Relaxed structures: SiAs

Hydrostatic pressure was applied to SiAs. The atoms and the lattice relaxed at each pressure.

SiAs (C2/m), relaxed in r2SCAN+D3(BJ) (our DFT code):
{"group": "C2/m", "cell": {"a": 16.151, "b": 3.666, "c": 9.593, "beta": 106.86}, "sites": [["As", "4i", 0.0382, 0, 0.3222], ["As", "4i", 0.1508, 0.5, 0.0472], ["As", "4i", 0.1653, 0.5, 0.6722], ["Si", "4i", 0.0666, 0, 0.0899], ["Si", "4i", 0.1319, 0.5, 0.4149], ["Si", "4i", 0.2375, 0.5, 0.2934]]}

SiAs (C2/m), relaxed in rVV10 (our DFT code):
{"group": "C2/m", "cell": {"a": 16.059, "b": 3.748, "c": 9.616, "beta": 104.77}, "sites": [["As", "4i", 0.0357, 0, 0.3255], ["As", "4i", 0.1534, 0.5, 0.0439], ["As", "4i", 0.1625, 0.5, 0.6763], ["Si", "4i", 0.0664, 0, 0.0882], ["Si", "4i", 0.1304, 0.5, 0.4161], ["Si", "4i", 0.2385, 0.5, 0.2909]]}

SiAs (C2/m), relaxed in LDA (VASP):
{"group": "C2/m", "cell": {"a": 15.393, "b": 3.676, "c": 9.307, "beta": 103.42}, "sites": [["As", "4i", 0.0335, 0, 0.3292], ["As", "4i", 0.1564, 0.5, 0.0414], ["As", "4i", 0.1574, 0.5, 0.6817], ["Si", "4i", 0.0674, 0, 0.0893], ["Si", "4i", 0.1297, 0.5, 0.4195], ["Si", "4i", 0.2415, 0.5, 0.2896]]}

SiAs (C2/m), relaxed in SCAN+rVV10 (VASP):
{"group": "C2/m", "cell": {"a": 16.211, "b": 3.67, "c": 9.607, "beta": 106.88}, "sites": [["As", "4i", 0.0385, 0, 0.323], ["As", "4i", 0.1504, 0.5, 0.0477], ["As", "4i", 0.166, 0.5, 0.6728], ["Si", "4i", 0.0663, 0, 0.0901], ["Si", "4i", 0.1321, 0.5, 0.4156], ["Si", "4i", 0.2369, 0.5, 0.2938]]}

SiAs (C2/m), relaxed in r2SCAN+D3(BJ)+SOC (our DFT code):
{"group": "C2/m", "cell": {"a": 16.15, "b": 3.666, "c": 9.594, "beta": 106.86}, "sites": [["As", "4i", 0.0382, 0, 0.3222], ["As", "4i", 0.1507, 0.5, 0.0472], ["As", "4i", 0.1653, 0.5, 0.6722], ["Si", "4i", 0.0666, 0, 0.0899], ["Si", "4i", 0.1319, 0.5, 0.4149], ["Si", "4i", 0.2375, 0.5, 0.2934]]}

SiAs (C2/m), relaxed in HSE06+D3(BJ) (our DFT code):
{"group": "C2/m", "cell": {"a": 15.471, "b": 3.64, "c": 9.311, "beta": 104.32}, "sites": [["As", "4i", 0.0345, 0, 0.3269], ["As", "4i", 0.155, 0.5, 0.0428], ["As", "4i", 0.1592, 0.5, 0.6787], ["Si", "4i", 0.0673, 0, 0.0896], ["Si", "4i", 0.1301, 0.5, 0.4182], ["Si", "4i", 0.2407, 0.5, 0.2907]]}

SiAs (C2/m), relaxed in rev-vdW-DF2 (CP2K):
{"group": "C2/m", "cell": {"a": 16.031, "b": 3.72, "c": 9.587, "beta": 105.31}, "sites": [["As", "4i", 0.0354, 0, 0.3249], ["As", "4i", 0.1531, 0.5, 0.0436], ["As", "4i", 0.1623, 0.5, 0.6763], ["Si", "4i", 0.0665, 0, 0.0889], ["Si", "4i", 0.1309, 0.5, 0.4161], ["Si", "4i", 0.2383, 0.5, 0.2915]]}

SiAs (C2/m), at 1.5 GPa, relaxed in r2SCAN+D3(BJ) (our DFT code):
{"group": "C2/m", "cell": {"a": 15.613, "b": 3.653, "c": 9.372, "beta": 104.77}, "sites": [["As", "4i", 0.0353, 0, 0.3257], ["As", "4i", 0.1541, 0.5, 0.0435], ["As", "4i", 0.1607, 0.5, 0.6771], ["Si", "4i", 0.0672, 0, 0.0892], ["Si", "4i", 0.1303, 0.5, 0.4173], ["Si", "4i", 0.24, 0.5, 0.291]]}

SiAs (C2/m), at 1.5 GPa, relaxed in rVV10 (our DFT code):
{"group": "C2/m", "cell": {"a": 15.62, "b": 3.733, "c": 9.44, "beta": 103.17}, "sites": [["As", "4i", 0.0334, 0, 0.3281], ["As", "4i", 0.1562, 0.5, 0.0411], ["As", "4i", 0.1586, 0.5, 0.6801], ["Si", "4i", 0.0669, 0, 0.0876], ["Si", "4i", 0.1292, 0.5, 0.418], ["Si", "4i", 0.2407, 0.5, 0.2892]]}

SiAs (C2/m), at 1.5 GPa, relaxed in LDA (VASP):
{"group": "C2/m", "cell": {"a": 14.931, "b": 3.671, "c": 9.141, "beta": 101.45}, "sites": [["As", "4i", 0.031, 0, 0.3325], ["As", "4i", 0.1528, 0.5, 0.6862], ["As", "4i", 0.1599, 0.5, 0.0387], ["Si", "4i", 0.068, 0, 0.0886], ["Si", "4i", 0.1283, 0.5, 0.4218], ["Si", "4i", 0.2442, 0.5, 0.2878]]}

SiAs (C2/m), at 1.5 GPa, relaxed in SCAN+rVV10 (VASP):
{"group": "C2/m", "cell": {"a": 15.642, "b": 3.658, "c": 9.385, "beta": 104.64}, "sites": [["As", "4i", 0.0348, 0, 0.3263], ["As", "4i", 0.1538, 0.5, 0.0439], ["As", "4i", 0.1616, 0.5, 0.6773], ["Si", "4i", 0.0667, 0, 0.0894], ["Si", "4i", 0.1298, 0.5, 0.4173], ["Si", "4i", 0.2391, 0.5, 0.2912]]}

SiAs (C2/m), at 1.5 GPa, relaxed in r2SCAN+D3(BJ)+SOC (our DFT code):
{"group": "C2/m", "cell": {"a": 15.614, "b": 3.653, "c": 9.373, "beta": 104.77}, "sites": [["As", "4i", 0.0353, 0, 0.3258], ["As", "4i", 0.1541, 0.5, 0.0435], ["As", "4i", 0.1608, 0.5, 0.6771], ["Si", "4i", 0.0672, 0, 0.0892], ["Si", "4i", 0.1303, 0.5, 0.4173], ["Si", "4i", 0.2399, 0.5, 0.2909]]}

SiAs (C2/m), at 1.5 GPa, relaxed in HSE06+D3(BJ) (our DFT code):
{"group": "C2/m", "cell": {"a": 15.071, "b": 3.629, "c": 9.153, "beta": 102.65}, "sites": [["As", "4i", 0.0324, 0, 0.3301], ["As", "4i", 0.1555, 0.5, 0.6828], ["As", "4i", 0.1578, 0.5, 0.0405], ["Si", "4i", 0.0677, 0, 0.0891], ["Si", "4i", 0.1291, 0.5, 0.4204], ["Si", "4i", 0.2429, 0.5, 0.289]]}

SiAs (C2/m), at 1.5 GPa, relaxed in rev-vdW-DF2 (CP2K):
{"group": "C2/m", "cell": {"a": 15.527, "b": 3.707, "c": 9.386, "beta": 103.35}, "sites": [["As", "4i", 0.0328, 0, 0.3283], ["As", "4i", 0.1564, 0.5, 0.0403], ["As", "4i", 0.1579, 0.5, 0.6809], ["Si", "4i", 0.067, 0, 0.0882], ["Si", "4i", 0.1295, 0.5, 0.4184], ["Si", "4i", 0.2408, 0.5, 0.2894]]}

SiAs (C2/m), at 3 GPa, relaxed in r2SCAN+D3(BJ) (our DFT code):
{"group": "C2/m", "cell": {"a": 15.26, "b": 3.642, "c": 9.229, "beta": 103.4}, "sites": [["As", "4i", 0.0335, 0, 0.3282], ["As", "4i", 0.1564, 0.5, 0.0412], ["As", "4i", 0.1576, 0.5, 0.6805], ["Si", "4i", 0.0675, 0, 0.0887], ["Si", "4i", 0.1293, 0.5, 0.419], ["Si", "4i", 0.2418, 0.5, 0.2895]]}

SiAs (C2/m), at 3 GPa, relaxed in rVV10 (our DFT code):
{"group": "C2/m", "cell": {"a": 15.315, "b": 3.718, "c": 9.315, "beta": 102.1}, "sites": [["As", "4i", 0.0319, 0, 0.3299], ["As", "4i", 0.1559, 0.5, 0.6829], ["As", "4i", 0.1581, 0.5, 0.0392], ["Si", "4i", 0.0673, 0, 0.0872], ["Si", "4i", 0.1285, 0.5, 0.4194], ["Si", "4i", 0.2422, 0.5, 0.288]]}

SiAs (C2/m), at 3 GPa, relaxed in LDA (VASP):
{"group": "C2/m", "cell": {"a": 14.637, "b": 3.664, "c": 9.032, "beta": 100.25}, "sites": [["As", "4i", 0.0296, 0, 0.3345], ["As", "4i", 0.1498, 0.5, 0.6894], ["As", "4i", 0.1621, 0.5, 0.0371], ["Si", "4i", 0.0683, 0, 0.0881], ["Si", "4i", 0.1276, 0.5, 0.4235], ["Si", "4i", 0.2459, 0.5, 0.2868]]}

SiAs (C2/m), at 3 GPa, relaxed in SCAN+rVV10 (VASP):
{"group": "C2/m", "cell": {"a": 15.25, "b": 3.649, "c": 9.235, "beta": 103.17}, "sites": [["As", "4i", 0.0337, 0, 0.3282], ["As", "4i", 0.1568, 0.5, 0.0405], ["As", "4i", 0.1569, 0.5, 0.6796], ["Si", "4i", 0.0675, 0, 0.0882], ["Si", "4i", 0.1298, 0.5, 0.4177], ["Si", "4i", 0.2423, 0.5, 0.2884]]}

SiAs (C2/m), at 3 GPa, relaxed in r2SCAN+D3(BJ)+SOC (our DFT code):
{"group": "C2/m", "cell": {"a": 15.26, "b": 3.641, "c": 9.229, "beta": 103.39}, "sites": [["As", "4i", 0.0335, 0, 0.3282], ["As", "4i", 0.1564, 0.5, 0.0412], ["As", "4i", 0.1576, 0.5, 0.6806], ["Si", "4i", 0.0675, 0, 0.0887], ["Si", "4i", 0.1293, 0.5, 0.419], ["Si", "4i", 0.2417, 0.5, 0.2894]]}

SiAs (C2/m), at 3 GPa, relaxed in HSE06+D3(BJ) (our DFT code):
{"group": "C2/m", "cell": {"a": 14.775, "b": 3.62, "c": 9.04, "beta": 101.41}, "sites": [["As", "4i", 0.031, 0, 0.3325], ["As", "4i", 0.1526, 0.5, 0.686], ["As", "4i", 0.1599, 0.5, 0.0389], ["Si", "4i", 0.068, 0, 0.0888], ["Si", "4i", 0.1283, 0.5, 0.4222], ["Si", "4i", 0.2445, 0.5, 0.2879]]}

SiAs (C2/m), at 3 GPa, relaxed in rev-vdW-DF2 (CP2K):
{"group": "C2/m", "cell": {"a": 15.193, "b": 3.695, "c": 9.253, "beta": 102.1}, "sites": [["As", "4i", 0.0312, 0, 0.3305], ["As", "4i", 0.1548, 0.5, 0.6842], ["As", "4i", 0.1586, 0.5, 0.0383], ["Si", "4i", 0.0674, 0, 0.0878], ["Si", "4i", 0.1287, 0.5, 0.4201], ["Si", "4i", 0.2426, 0.5, 0.2881]]}

SiAs (C2/m), at 6 GPa, relaxed in r2SCAN+D3(BJ) (our DFT code):
{"group": "C2/m", "cell": {"a": 14.763, "b": 3.621, "c": 9.027, "beta": 101.43}, "sites": [["As", "4i", 0.0313, 0, 0.3319], ["As", "4i", 0.1528, 0.5, 0.6859], ["As", "4i", 0.1598, 0.5, 0.0384], ["Si", "4i", 0.068, 0, 0.0881], ["Si", "4i", 0.1283, 0.5, 0.4219], ["Si", "4i", 0.2445, 0.5, 0.2876]]}

SiAs (C2/m), at 6 GPa, relaxed in rVV10 (our DFT code):
{"group": "C2/m", "cell": {"a": 14.882, "b": 3.691, "c": 9.135, "beta": 100.68}, "sites": [["As", "4i", 0.0301, 0, 0.3324], ["As", "4i", 0.1519, 0.5, 0.6871], ["As", "4i", 0.1607, 0.5, 0.0367], ["Si", "4i", 0.0677, 0, 0.0867], ["Si", "4i", 0.1278, 0.5, 0.4216], ["Si", "4i", 0.2446, 0.5, 0.2866]]}

SiAs (C2/m), at 6 GPa, relaxed in LDA (VASP):
{"group": "C2/m", "cell": {"a": 14.235, "b": 3.648, "c": 8.88, "beta": 98.74}, "sites": [["As", "4i", 0.0281, 0, 0.3372], ["As", "4i", 0.1455, 0.5, 0.6941], ["As", "4i", 0.1651, 0.5, 0.0353], ["Si", "4i", 0.0688, 0, 0.0875], ["Si", "4i", 0.1269, 0.5, 0.4263], ["Si", "4i", 0.2486, 0.5, 0.2858]]}

SiAs (C2/m), at 6 GPa, relaxed in SCAN+rVV10 (VASP):
{"group": "C2/m", "cell": {"a": 14.675, "b": 3.634, "c": 9.005, "beta": 100.5}, "sites": [["As", "4i", 0.0307, 0, 0.3341], ["As", "4i", 0.152, 0.5, 0.6886], ["As", "4i", 0.1609, 0.5, 0.0389], ["Si", "4i", 0.0678, 0, 0.0879], ["Si", "4i", 0.1277, 0.5, 0.424], ["Si", "4i", 0.2448, 0.5, 0.2878]]}

SiAs (C2/m), at 6 GPa, relaxed in r2SCAN+D3(BJ)+SOC (our DFT code):
{"group": "C2/m", "cell": {"a": 14.762, "b": 3.621, "c": 9.028, "beta": 101.43}, "sites": [["As", "4i", 0.0313, 0, 0.3319], ["As", "4i", 0.1528, 0.5, 0.6859], ["As", "4i", 0.1598, 0.5, 0.0384], ["Si", "4i", 0.068, 0, 0.0881], ["Si", "4i", 0.1283, 0.5, 0.422], ["Si", "4i", 0.2445, 0.5, 0.2876]]}

SiAs (C2/m), at 6 GPa, relaxed in HSE06+D3(BJ) (our DFT code):
{"group": "C2/m", "cell": {"a": 14.347, "b": 3.604, "c": 8.877, "beta": 99.62}, "sites": [["As", "4i", 0.0294, 0, 0.3359], ["As", "4i", 0.1481, 0.5, 0.691], ["As", "4i", 0.163, 0.5, 0.037], ["Si", "4i", 0.0684, 0, 0.0883], ["Si", "4i", 0.1276, 0.5, 0.4252], ["Si", "4i", 0.2473, 0.5, 0.2865]]}

SiAs (C2/m), at 6 GPa, relaxed in rev-vdW-DF2 (CP2K):
{"group": "C2/m", "cell": {"a": 14.736, "b": 3.671, "c": 9.069, "beta": 100.46}, "sites": [["As", "4i", 0.0293, 0, 0.3336], ["As", "4i", 0.1503, 0.5, 0.689], ["As", "4i", 0.1616, 0.5, 0.0359], ["Si", "4i", 0.0679, 0, 0.0873], ["Si", "4i", 0.1279, 0.5, 0.4228], ["Si", "4i", 0.2452, 0.5, 0.2867]]}
